Relaxed structures: CuAlSe2

In CuAlSe2, one Al atom in 8 was replaced by B, In or Hg. All runs used one cell of 32 atoms, in which the atoms and the lattice relaxed.

CuAlSe2 (I-42d), relaxed in r2SCAN+D3(BJ)+SOC:
{"group": "I-42d", "cell": {"a": 5.565, "c": 10.986}, "sites": [["Al", "4b", 0, 0, 0.5], ["Cu", "4a", 0, 0, 0], ["Se", "8d", 0.248, 0.75, 0.625]]}

CuAlSe2 (I-42d), relaxed in HSE06:
{"group": "I-42d", "cell": {"a": 5.638, "c": 11.044}, "sites": [["Al", "4b", 0, 0, 0.5], ["Cu", "4a", 0, 0, 0], ["Se", "8d", 0.2432, 0.75, 0.625]]}

B substituting for Al in CuAlSe2 (I-42d), 1 in 8, relaxed in r2SCAN:
{"group": "I-4", "cell": {"a": 7.85, "c": 21.801}, "sites": [["Al", "2a", 0, 0, 0], ["Al", "2b", 0, 0, 0.5], ["Al", "2c", 0, 0.5, 0.25], ["Al", "8g", 0.2416, 0.2558, 0.8721], ["B", "2d", 0, 0.5, 0.75], ["Cu", "4e", 0, 0, 0.2517], ["Cu", "4f", 0, 0.5, 0.0059], ["Cu", "8g", 0.2406, 0.2551, 0.628], ["Se", "8g", 0.0001, 0.7234, 0.6954], ["Se", "8g", 0.0002, 0.75, 0.1875], ["Se", "8g", 0.0003, 0.7465, 0.939], ["Se", "8g", 0.0025, 0.2425, 0.4331]]}

B substituting for Al in CuAlSe2 (I-42d), 1 in 8, relaxed in PBEsol:
{"group": "I-4", "cell": {"a": 7.788, "c": 21.777}, "sites": [["Al", "2a", 0, 0, 0], ["Al", "2b", 0, 0, 0.5], ["Al", "2c", 0, 0.5, 0.25], ["Al", "8g", 0.2418, 0.2564, 0.8721], ["B", "2d", 0, 0.5, 0.75], ["Cu", "4e", 0, 0, 0.2516], ["Cu", "4f", 0, 0.5, 0.0065], ["Cu", "8g", 0.2399, 0.2568, 0.628], ["Se", "8g", 0.0009, 0.7555, 0.4327], ["Se", "8g", 0.0021, 0.7433, 0.9393], ["Se", "8g", 0.0021, 0.2755, 0.6959], ["Se", "8g", 0.0025, 0.2475, 0.1873]]}

B substituting for Al in CuAlSe2 (I-42d), 1 in 8, relaxed in r2SCAN+D3(BJ)+SOC:
{"group": "I-4", "cell": {"a": 7.804, "c": 21.698}, "sites": [["Al", "2a", 0, 0, 0], ["Al", "2b", 0, 0, 0.5], ["Al", "2c", 0, 0.5, 0.25], ["Al", "8g", 0.2415, 0.2558, 0.8721], ["B", "2d", 0, 0.5, 0.75], ["Cu", "4e", 0, 0, 0.2521], ["Cu", "4f", 0, 0.5, 0.0062], ["Cu", "8g", 0.2406, 0.2553, 0.628], ["Se", "8g", 0.0001, 0.2763, 0.6954], ["Se", "8g", 0.0002, 0.2495, 0.1875], ["Se", "8g", 0.0006, 0.746, 0.9391], ["Se", "8g", 0.0021, 0.2427, 0.433]]}

B substituting for Al in CuAlSe2 (I-42d), 1 in 8, relaxed in HSE06:
{"group": "I-4", "cell": {"a": 7.909, "c": 21.774}, "sites": [["Al", "2a", 0, 0, 0], ["Al", "2b", 0, 0, 0.5], ["Al", "2c", 0, 0.5, 0.25], ["Al", "8g", 0.2406, 0.256, 0.8719], ["B", "2d", 0, 0.5, 0.75], ["Cu", "4e", 0, 0, 0.2512], ["Cu", "4f", 0, 0.5, 0.0062], ["Cu", "8g", 0.2412, 0.2548, 0.628], ["Se", "8g", 0.0012, 0.2516, 0.939], ["Se", "8g", 0.0019, 0.7203, 0.6956], ["Se", "8g", 0.0023, 0.748, 0.1875], ["Se", "8g", 0.0053, 0.2402, 0.4329]]}

In substituting for Al in CuAlSe2 (I-42d), 1 in 8, relaxed in r2SCAN:
{"group": "I-4", "cell": {"a": 7.95, "c": 22.248}, "sites": [["Al", "2a", 0, 0, 0], ["Al", "2b", 0, 0, 0.5], ["Al", "2c", 0, 0.5, 0.25], ["Al", "8g", 0.2462, 0.2525, 0.3765], ["Cu", "4e", 0, 0, 0.2496], ["Cu", "4f", 0, 0.5, 0.5034], ["Cu", "8g", 0.2448, 0.2535, 0.1232], ["In", "2d", 0, 0.5, 0.75], ["Se", "8g", 0, 0.2359, 0.6822], ["Se", "8g", 0.0014, 0.2525, 0.44], ["Se", "8g", 0.0018, 0.2459, 0.9367], ["Se", "8g", 0.0023, 0.7482, 0.1876]]}

In substituting for Al in CuAlSe2 (I-42d), 1 in 8, relaxed in PBEsol:
{"group": "I-4", "cell": {"a": 7.895, "c": 22.189}, "sites": [["Al", "2a", 0, 0, 0], ["Al", "2b", 0, 0, 0.5], ["Al", "2c", 0, 0.5, 0.25], ["Al", "8g", 0.2466, 0.2523, 0.3763], ["Cu", "4e", 0, 0, 0.2497], ["Cu", "4f", 0, 0.5, 0.5035], ["Cu", "8g", 0.2442, 0.254, 0.1232], ["In", "2d", 0, 0.5, 0.75], ["Se", "8g", 0.0002, 0.249, 0.1877], ["Se", "8g", 0.0007, 0.7448, 0.44], ["Se", "8g", 0.0012, 0.7516, 0.9366], ["Se", "8g", 0.003, 0.2338, 0.6823]]}

In substituting for Al in CuAlSe2 (I-42d), 1 in 8, relaxed in r2SCAN+D3(BJ)+SOC:
{"group": "I-4", "cell": {"a": 7.904, "c": 22.136}, "sites": [["Al", "2a", 0, 0, 0], ["Al", "2b", 0, 0, 0.5], ["Al", "2c", 0, 0.5, 0.25], ["Al", "8g", 0.2463, 0.2525, 0.3764], ["Cu", "4e", 0, 0, 0.2495], ["Cu", "4f", 0, 0.5, 0.5036], ["Cu", "8g", 0.2444, 0.2536, 0.1232], ["In", "2d", 0, 0.5, 0.75], ["Se", "8g", 0.0005, 0.2356, 0.6822], ["Se", "8g", 0.0013, 0.253, 0.4401], ["Se", "8g", 0.0014, 0.2461, 0.9366], ["Se", "8g", 0.002, 0.7486, 0.1876]]}

In substituting for Al in CuAlSe2 (I-42d), 1 in 8, relaxed in HSE06:
{"group": "I-4", "cell": {"a": 8.006, "c": 22.261}, "sites": [["Al", "2a", 0, 0, 0], ["Al", "2b", 0, 0, 0.5], ["Al", "2c", 0, 0.5, 0.25], ["Al", "8g", 0.246, 0.2525, 0.3765], ["Cu", "4e", 0, 0, 0.2495], ["Cu", "4f", 0, 0.5, 0.5033], ["Cu", "8g", 0.2449, 0.2529, 0.1232], ["In", "2d", 0, 0.5, 0.75], ["Se", "8g", 0.0023, 0.7616, 0.6824], ["Se", "8g", 0.0032, 0.2501, 0.44], ["Se", "8g", 0.0043, 0.2439, 0.9368], ["Se", "8g", 0.0044, 0.746, 0.1875]]}

Hg substituting for Al in CuAlSe2 (I-42d), 1 in 8, relaxed in r2SCAN:
{"group": "I-4", "cell": {"a": 7.92, "c": 22.424}, "sites": [["Al", "2a", 0, 0, 0], ["Al", "2b", 0, 0, 0.5], ["Al", "2c", 0, 0.5, 0.25], ["Al", "8g", 0.2441, 0.2504, 0.3759], ["Cu", "4e", 0, 0, 0.252], ["Cu", "4f", 0, 0.5, 0.5053], ["Cu", "8g", 0.2442, 0.7452, 0.3775], ["Hg", "2d", 0, 0.5, 0.75], ["Se", "8g", 0.0019, 0.245, 0.936], ["Se", "8g", 0.002, 0.2554, 0.4413], ["Se", "8g", 0.0022, 0.7491, 0.1878], ["Se", "8g", 0.0028, 0.233, 0.6807]]}

Hg substituting for Al in CuAlSe2 (I-42d), 1 in 8, relaxed in PBEsol:
{"group": "I-4", "cell": {"a": 7.861, "c": 22.366}, "sites": [["Al", "2a", 0, 0, 0], ["Al", "2b", 0, 0, 0.5], ["Al", "2c", 0, 0.5, 0.25], ["Al", "8g", 0.2445, 0.2497, 0.3756], ["Cu", "4e", 0, 0, 0.2514], ["Cu", "4f", 0, 0.5, 0.5054], ["Cu", "8g", 0.2431, 0.7439, 0.3774], ["Hg", "2d", 0, 0.5, 0.75], ["Se", "8g", 0.0002, 0.258, 0.4413], ["Se", "8g", 0.0003, 0.2482, 0.1878], ["Se", "8g", 0.0012, 0.7525, 0.9357], ["Se", "8g", 0.0061, 0.2318, 0.6813]]}

Hg substituting for Al in CuAlSe2 (I-42d), 1 in 8, relaxed in r2SCAN+D3(BJ)+SOC:
{"group": "I-4", "cell": {"a": 7.873, "c": 22.299}, "sites": [["Al", "2a", 0, 0, 0], ["Al", "2b", 0, 0, 0.5], ["Al", "2c", 0, 0.5, 0.25], ["Al", "8g", 0.2444, 0.2502, 0.3758], ["Cu", "4e", 0, 0, 0.2517], ["Cu", "4f", 0, 0.5, 0.5053], ["Cu", "8g", 0.2439, 0.7445, 0.3775], ["Hg", "2d", 0, 0.5, 0.75], ["Se", "8g", 0.0014, 0.2452, 0.9359], ["Se", "8g", 0.0019, 0.7495, 0.1878], ["Se", "8g", 0.002, 0.2557, 0.4413], ["Se", "8g", 0.0035, 0.2333, 0.681]]}
